Relaxed structures: LiNbF6

One point defect at a time was put into LiNbF6: Li vacancy; F vacancy. The perfect cell has 32 atoms. Its lattice was held, and the atoms relaxed.

A neutral Li vacancy in LiNbF6 (R-3), 32-atom cell, spin-polarized, relaxed in PBEsol (VASP):
{"group": "R-3", "cell": {"a": 11.033, "c": 13.572}, "sites": [["F", "18f", 0, 0.7679, 0.2567], ["F", "18f", 0.01, 0.2724, 0.2468], ["F", "18f", 0.0606, 0.1743, 0.4125], ["F", "18f", 0.0706, 0.9084, 0.9192], ["Li", "9d", 0, 0.5, 0.5], ["Nb", "3a", 0, 0, 0], ["Nb", "9e", 0, 0.5, 0]]}
